Relaxed structures: MoPt2Cu

In MoPt2Cu, one Mo atom in 8 was replaced by Nb, W or Re. All runs used one cell of 32 atoms, in which the atoms and the lattice relaxed.

MoPt2Cu (P4/mmm), relaxed in PBEsol:
{"group": "P4/mmm", "cell": {"a": 2.751, "c": 7.435}, "sites": [["Cu", "1b", 0, 0, 0.5], ["Mo", "1a", 0, 0, 0], ["Pt", "2h", 0.5, 0.5, 0.2564]]}

MoPt2Cu (P4/mmm), relaxed in r2SCAN+SOC:
{"group": "P4/mmm", "cell": {"a": 2.761, "c": 7.489}, "sites": [["Cu", "1b", 0, 0, 0.5], ["Mo", "1a", 0, 0, 0], ["Pt", "2h", 0.5, 0.5, 0.2567]]}

MoPt2Cu (P4/mmm), relaxed in HSE06:
{"group": "P4/mmm", "cell": {"a": 2.762, "c": 7.472}, "sites": [["Cu", "1b", 0, 0, 0.5], ["Mo", "1a", 0, 0, 0], ["Pt", "2h", 0.5, 0.5, 0.2532]]}

Nb substituting for Mo in MoPt2Cu (P4/mmm), 1 in 8, relaxed in r2SCAN:
{"group": "I4/mmm", "cell": {"a": 7.845, "c": 14.93}, "sites": [["Cu", "4d", 0, 0.5, 0.25], ["Cu", "4e", 0, 0, 0.2492], ["Cu", "8f", 0.25, 0.25, 0.25], ["Mo", "2b", 0, 0, 0.5], ["Mo", "4c", 0, 0.5, 0], ["Mo", "8h", 0.2453, 0.2453, 0.5], ["Nb", "2a", 0, 0, 0], ["Pt", "16n", 0, 0.2501, 0.3709], ["Pt", "16n", 0, 0.2509, 0.1284]]}

Nb substituting for Mo in MoPt2Cu (P4/mmm), 1 in 8, relaxed in PBEsol:
{"group": "I4/mmm", "cell": {"a": 7.802, "c": 14.857}, "sites": [["Cu", "4d", 0, 0.5, 0.25], ["Cu", "4e", 0, 0, 0.2493], ["Cu", "8f", 0.25, 0.25, 0.25], ["Mo", "2b", 0, 0, 0.5], ["Mo", "4c", 0, 0.5, 0], ["Mo", "8h", 0.2459, 0.2459, 0.5], ["Nb", "2a", 0, 0, 0], ["Pt", "16n", 0, 0.2501, 0.3711], ["Pt", "16n", 0, 0.251, 0.1283]]}

Nb substituting for Mo in MoPt2Cu (P4/mmm), 1 in 8, relaxed in r2SCAN+SOC:
{"group": "I4/mmm", "cell": {"a": 7.834, "c": 14.955}, "sites": [["Cu", "4d", 0, 0.5, 0.25], ["Cu", "4e", 0, 0, 0.2493], ["Cu", "8f", 0.25, 0.25, 0.25], ["Mo", "2b", 0, 0, 0.5], ["Mo", "4c", 0, 0.5, 0], ["Mo", "8h", 0.2457, 0.2457, 0.5], ["Nb", "2a", 0, 0, 0], ["Pt", "16n", 0, 0.25, 0.3709], ["Pt", "16n", 0, 0.251, 0.1284]]}

Nb substituting for Mo in MoPt2Cu (P4/mmm), 1 in 8, relaxed in HSE06:
{"group": "I4/mmm", "cell": {"a": 7.84, "c": 14.904}, "sites": [["Cu", "4d", 0, 0.5, 0.25], ["Cu", "4e", 0, 0, 0.2494], ["Cu", "8f", 0.25, 0.25, 0.25], ["Mo", "2b", 0, 0, 0.5], ["Mo", "4c", 0, 0.5, 0], ["Mo", "8h", 0.2456, 0.2456, 0.5], ["Nb", "2a", 0, 0, 0], ["Pt", "16n", 0, 0.2501, 0.3729], ["Pt", "16n", 0, 0.2511, 0.1268]]}

W substituting for Mo in MoPt2Cu (P4/mmm), 1 in 8, relaxed in r2SCAN:
{"group": "I4/mmm", "cell": {"a": 7.829, "c": 14.935}, "sites": [["Cu", "4d", 0, 0.5, 0.25], ["Cu", "4e", 0, 0, 0.2501], ["Cu", "8f", 0.25, 0.25, 0.25], ["Mo", "2b", 0, 0, 0.5], ["Mo", "4c", 0, 0.5, 0], ["Mo", "8h", 0.2488, 0.2488, 0.5], ["Pt", "16n", 0, 0.2498, 0.128], ["Pt", "16n", 0, 0.2502, 0.3714], ["W", "2a", 0, 0, 0]]}

W substituting for Mo in MoPt2Cu (P4/mmm), 1 in 8, relaxed in PBEsol:
{"group": "I4/mmm", "cell": {"a": 7.788, "c": 14.86}, "sites": [["Cu", "4d", 0, 0.5, 0.25], ["Cu", "4e", 0, 0, 0.2501], ["Cu", "8f", 0.25, 0.25, 0.25], ["Mo", "2b", 0, 0, 0.5], ["Mo", "4c", 0, 0.5, 0], ["Mo", "8h", 0.2489, 0.2489, 0.5], ["Pt", "16n", 0, 0.2499, 0.1279], ["Pt", "16n", 0, 0.2502, 0.3716], ["W", "2a", 0, 0, 0]]}

W substituting for Mo in MoPt2Cu (P4/mmm), 1 in 8, relaxed in r2SCAN+SOC:
{"group": "I4/mmm", "cell": {"a": 7.815, "c": 14.966}, "sites": [["Cu", "4d", 0, 0.5, 0.25], ["Cu", "4e", 0, 0, 0.2501], ["Cu", "8f", 0.25, 0.25, 0.25], ["Mo", "2b", 0, 0, 0.5], ["Mo", "4c", 0, 0.5, 0], ["Mo", "8h", 0.2489, 0.2489, 0.5], ["Pt", "16n", 0, 0.2498, 0.128], ["Pt", "16n", 0, 0.2502, 0.3714], ["W", "2a", 0, 0, 0]]}

W substituting for Mo in MoPt2Cu (P4/mmm), 1 in 8, relaxed in HSE06:
{"group": "I4/mmm", "cell": {"a": 7.816, "c": 14.938}, "sites": [["Cu", "4d", 0, 0.5, 0.25], ["Cu", "4e", 0, 0, 0.25], ["Cu", "8f", 0.25, 0.25, 0.25], ["Mo", "2b", 0, 0, 0.5], ["Mo", "4c", 0, 0.5, 0], ["Mo", "8h", 0.2487, 0.2487, 0.5], ["Pt", "16n", 0, 0.2499, 0.1263], ["Pt", "16n", 0, 0.2502, 0.3731], ["W", "2a", 0, 0, 0]]}

Re substituting for Mo in MoPt2Cu (P4/mmm), 1 in 8, relaxed in r2SCAN:
{"group": "I4/mmm", "cell": {"a": 7.813, "c": 14.955}, "sites": [["Cu", "4d", 0, 0.5, 0.25], ["Cu", "4e", 0, 0, 0.2506], ["Cu", "8f", 0.25, 0.25, 0.25], ["Mo", "2b", 0, 0, 0.5], ["Mo", "4c", 0, 0.5, 0], ["Mo", "8h", 0.2481, 0.2481, 0], ["Pt", "16n", 0, 0.2494, 0.1284], ["Pt", "16n", 0, 0.2501, 0.372], ["Re", "2a", 0, 0, 0]]}

Re substituting for Mo in MoPt2Cu (P4/mmm), 1 in 8, relaxed in PBEsol:
{"group": "I4/mmm", "cell": {"a": 7.774, "c": 14.875}, "sites": [["Cu", "4d", 0, 0.5, 0.25], ["Cu", "4e", 0, 0, 0.2505], ["Cu", "8f", 0.25, 0.25, 0.25], ["Mo", "2b", 0, 0, 0.5], ["Mo", "4c", 0, 0.5, 0], ["Mo", "8h", 0.2485, 0.2485, 0], ["Pt", "16n", 0, 0.2495, 0.1282], ["Pt", "16n", 0, 0.2501, 0.372], ["Re", "2a", 0, 0, 0]]}

Re substituting for Mo in MoPt2Cu (P4/mmm), 1 in 8, relaxed in r2SCAN+SOC:
{"group": "I4/mmm", "cell": {"a": 7.8, "c": 14.985}, "sites": [["Cu", "4d", 0, 0.5, 0.25], ["Cu", "4e", 0, 0, 0.2506], ["Cu", "8f", 0.25, 0.25, 0.25], ["Mo", "2b", 0, 0, 0.5], ["Mo", "4c", 0, 0.5, 0], ["Mo", "8h", 0.2484, 0.2484, 0], ["Pt", "16n", 0, 0.2494, 0.1284], ["Pt", "16n", 0, 0.2501, 0.3719], ["Re", "2a", 0, 0, 0]]}

Re substituting for Mo in MoPt2Cu (P4/mmm), 1 in 8, relaxed in HSE06:
{"group": "I4/mmm", "cell": {"a": 7.793, "c": 14.982}, "sites": [["Cu", "4d", 0, 0.5, 0.25], ["Cu", "4e", 0, 0, 0.2507], ["Cu", "8f", 0.25, 0.25, 0.25], ["Mo", "2b", 0, 0, 0.5], ["Mo", "4c", 0, 0.5, 0], ["Mo", "8h", 0.2475, 0.2475, 0], ["Pt", "16n", 0, 0.2494, 0.1271], ["Pt", "16n", 0, 0.2501, 0.3738], ["Re", "2a", 0, 0, 0]]}
